Relaxed structures: InGaAsSb

In InGaAsSb, every As atom was replaced by N or P. Each began in the structure of InGaAsSb, and the atoms and the lattice relaxed within its symmetry.

InGaPSb (Pm), held on the lattice of InGaAsSb, relaxed in PBEsol (VASP):
{"group": "Pm", "cell": {"a": 6.093, "b": 4.305, "c": 8.653, "beta": 90.04}, "sites": [["Ga", "1a", 0.9784, 0, 0.99], ["Ga", "1b", 0.5285, 0.5, 0.7567], ["In", "1a", 0.9736, 0, 0.5101], ["In", "1b", 0.5237, 0.5, 0.2431], ["P", "1b", 0.7329, 0.5, 0.5132], ["P", "1b", 0.7649, 0.5, 0.9863], ["Sb", "1a", 0.229, 0, 0.24], ["Sb", "1a", 0.269, 0, 0.7606]]}
